Crystal record: RuCo2GeSi2 (P4mm)

The starting structure is that of CoSi (Pm-3m), with 1/3 of the Co replaced by Ru and 1/3 of the Si replaced by Ge in one ordered arrangement.

Method
Our DFT code relaxed the cell in r2SCAN, with our DFT code's soft PAW datasets, plane waves to 500 eV, Gaussian smearing of 0.1 eV. A copy was also relaxed with the hybrid HSE06 (our DFT code) and PBEsol (our DFT code).

Computing times, on virtual CPUs of a shared AMD EPYC server
Method | k-points | One run
r2SCAN (our DFT code) | 14×14×5 | 2.5 min on 1 CPU
PBEsol (our DFT code) | 14×14×5 | 1.8 min on 1 CPU
r2SCAN (our DFT code, second run) | 14×14×5 | 87 s on 1 CPU
MS-PBEl (VASP) | 14×14×5 | not given
HSE06 (our DFT code) | 11×11×4 | 3 min on 8 CPUs
HISS (our DFT code) | 11×11×4 | 68 s on 8 CPUs
PBEsol+DMFT (w2dynamics) | 18×18×6 | not given
One run is the wall time to compute the 6-atom cell from scratch, at fixed geometry with those k-points, plus any analysis of its bands, orbitals and charges, which differs between methods. DMFT's k-points and times are for primitive cells, which can have fewer atoms, and one run covers its bands and all the iterations of its loop.

r2SCAN tends to overstate a metal's moments. HSE06 tends to make a metal's bands too wide and its moments too large, so a GGA is often nearer to measurement. The density of states is a broadened average over interpolated bands, and can be 20% or more from the value at the Fermi level itself. Bulk RuCo2GeSi2 was computed with parallel spins. At its relaxed geometry under PBEsol, the lower of two antiparallel starts ends within 15 meV per magnetic atom, so the true order is left open. That test may not hold for r2SCAN, which finds much larger moments.

Structure
The crystal is tetragonal, P4mm (No. 99), with a = 2.865 Å, c = 8.561 Å. Its sites are Si 1b (1/2, 1/2, 0.839), 1b (1/2, 1/2, 0.152); Co 1a (0, 0, 0.994), 1a (0, 0, 0.686); Ge 1b (1/2, 1/2, 0.510); Ru 1a (0, 0, 0.318).

Properties
Formation energy (eV/atom): r2SCAN gives −0.265, HSE06 gives −0.335, PBEsol gives −0.420
Spin moment per atom (μB): r2SCAN gives 0.30, HSE06 gives 0.33, PBEsol gives 0.13
Volume per atom (Å³): r2SCAN gives 11.71, HSE06 gives 11.66, PBEsol gives 11.57
Bulk modulus (GPa): HSE06 gives 218, PBEsol gives 204
Density of states at E_F (states/eV per atom): r2SCAN gives 0.22, HSE06 gives 0.15, PBEsol gives 0.65

It has no band gap in r2SCAN. It has none in HSE06 or HISS either. Local-orbital PBEsol in the program CP2K has no result, as it didn't converge within the allowed steps. Dynamical mean-field theory (PBEsol+DMFT in w2dynamics; U = 7.3 eV and J = 0.88 eV on Co d; U = 4.7 eV and J = 0.62 eV on Ru d) describes the paramagnet at 600 K. Such results depend on U and J. The paramagnet is a Fermi liquid. It has a mass enhancement of 1.4 and no large unscreened d moment.

Stability
At 0 K, r2SCAN finds no imaginary vibration at the zone centre.